EuNdRh2Zn2 (Pnma)

The starting structure is that of NdRhZn (Pnma), with the Nd on one of its sites replaced by Eu.

Method
VASP relaxed the atoms and the lattice in PBE+U, with PBE PAW potentials (Zn, Rh_pv, Nd_3, Eu), a 520 eV cutoff, Gaussian smearing of 0.1 eV, U = 6 eV on Eu f and 4×7×2 k-points along the computed cell's own vectors. The spins are collinear and spin–orbit coupling is left out, so no moment has an orbital part. An atom's moment is the part within a sphere round it, so the atoms' moments needn't add up to the cell's. In a test, a search of spin orders like the one below ended with antiparallel spins for three in four known antiferromagnets, and with parallel ones for seven in eight ferromagnets.

Computing times, on virtual CPUs of a shared Intel Xeon server
Method | k-points | Work | Runs | Total CPU time
PBE+U (VASP) | 4×7×2 | 1 cell of 24 atoms, relaxed | 5 | 73 h
A total includes any relaxation, mostly from another method's geometry, and further runs for band edges, spin states, other properties or references, whose cells and meshes can differ.

The 4f electrons of Nd are frozen in the core, as in Nd³⁺, so no computed moment includes theirs. By Hund's rules the free ion has 3.27 μB, from spin and orbit together, and a crystal's field can lower that. The PBE+U formation energy is against the pure elements, each relaxed by the same method, and has no fitted corrections. In a test on known compounds, such values lay typically 0.05 eV per atom from measured enthalpies, and over 0.18 in one case of ten. It doesn't show whether the crystal is stable against other compounds.

Results
Net spin moment of the 24-atom cell, without the 4f electrons of Nd: PBE+U gives 28.18 μB
Formation energy: PBE+U gives −0.509 eV/atom
Volume: PBE+U gives 20.58 Å³ per atom

In PBE+U the state given has parallel spins, and no gap or one of under 0.1 eV. Its spins started with sizes of 7 μB on Eu. The crystal was first relaxed from a start with parallel spins, and two other patterns of signs were then tried at that geometry. The first state is the one given. The nearest other had antiparallel spins that cancel, and lay within 1 meV per atom of Eu of it, above or below. So small a difference leaves the true order open. The relaxation kept the symmetry of the atoms and their starting spins. Any distortions of under 0.02 Å were then averaged out.

Structure
The crystal is orthorhombic, Pnma (No. 62), with a = 7.123 Å, b = 4.175 Å, c = 16.614 Å. These and the sites are of the conventional cell, and the computed one has 24 atoms.

Element | Site | Position | Spin moment in PBE+U, without the 4f electrons of Nd (μB)
Zn | 4c | 0.0007, 3/4, 0.4355 | 0.00
Zn | 4c | 0.1353, 1/4, 0.8541 | 0.00
Rh | 4c | 0.2356, 1/4, 0.4386 | −0.02
Rh | 4c | 0.2354, 3/4, 0.1802 | −0.07
Nd | 4c | 0.1628, 1/4, 0.0614 | 0.00
Eu | 4c | 0.0344, 1/4, 0.2806 | 6.71